Relaxed structures: MgZnO2

One point defect at a time was put into MgZnO2: Zn vacancy; He interstitial. The perfect cell has 36 atoms. Its lattice was held, and the atoms relaxed.

A neutral Zn vacancy in MgZnO2 (P3m1), 36-atom cell, spin-polarized, relaxed in r2SCAN (VASP):
{"group": "R3m", "cell": {"a": 9.783, "c": 15.381}, "sites": [["Mg", "9b", 0.108, 0.554, 0.6089], ["Mg", "9b", 0.1102, 0.2204, 0.2737], ["Mg", "9b", 0.1105, 0.221, 0.6117], ["O", "3a", 0, 0, 0.2344], ["O", "3a", 0, 0, 0.5743], ["O", "3a", 0, 0, 0.9329], ["O", "9b", 0.0883, 0.5442, 0.4049], ["O", "9b", 0.1042, 0.5521, 0.7402], ["O", "9b", 0.11, 0.22, 0.4034], ["O", "18c", 0.0019, 0.3348, 0.2407], ["Zn", "3a", 0, 0, 0.1017], ["Zn", "3a", 0, 0, 0.4462], ["Zn", "18c", 0.0006, 0.337, 0.1125]]}

A neutral He interstitial in MgZnO2 (P3m1), 36-atom cell, relaxed in r2SCAN (VASP):
{"group": "R3m", "cell": {"a": 9.783, "c": 15.381}, "sites": [["He", "3a", 0, 0, 0.22], ["Mg", "9b", 0.2208, 0.4416, 0.8322], ["Mg", "9b", 0.2219, 0.111, 0.8326], ["Mg", "9b", 0.2221, 0.1111, 0.4988], ["O", "9b", 0.1101, 0.555, 0.7968], ["O", "9b", 0.1105, 0.221, 0.7962], ["O", "9b", 0.1108, 0.5554, 0.1305], ["O", "9b", 0.221, 0.4419, 0.9622], ["O", "9b", 0.2221, 0.1111, 0.6275], ["O", "9b", 0.2222, 0.4444, 0.6278], ["Zn", "9b", 0.1097, 0.5549, 0.0019], ["Zn", "9b", 0.1106, 0.2212, 0.0017], ["Zn", "9b", 0.111, 0.2221, 0.6672]]}

A neutral He interstitial in MgZnO2 (P3m1), 36-atom cell, relaxed in PBEsol (VASP):
{"group": "R3m", "cell": {"a": 9.798, "c": 15.382}, "sites": [["He", "3a", 0, 0, 0.2209], ["Mg", "9b", 0.2208, 0.4415, 0.8317], ["Mg", "9b", 0.222, 0.111, 0.8325], ["Mg", "9b", 0.2222, 0.1111, 0.4986], ["O", "9b", 0.1102, 0.5551, 0.7965], ["O", "9b", 0.1104, 0.2208, 0.7961], ["O", "9b", 0.1108, 0.5554, 0.1302], ["O", "9b", 0.221, 0.4421, 0.9624], ["O", "9b", 0.2221, 0.1111, 0.6278], ["O", "9b", 0.2222, 0.4443, 0.6283], ["Zn", "9b", 0.1099, 0.555, 0.0018], ["Zn", "9b", 0.1107, 0.2215, 0.0017], ["Zn", "9b", 0.111, 0.222, 0.6674]]}
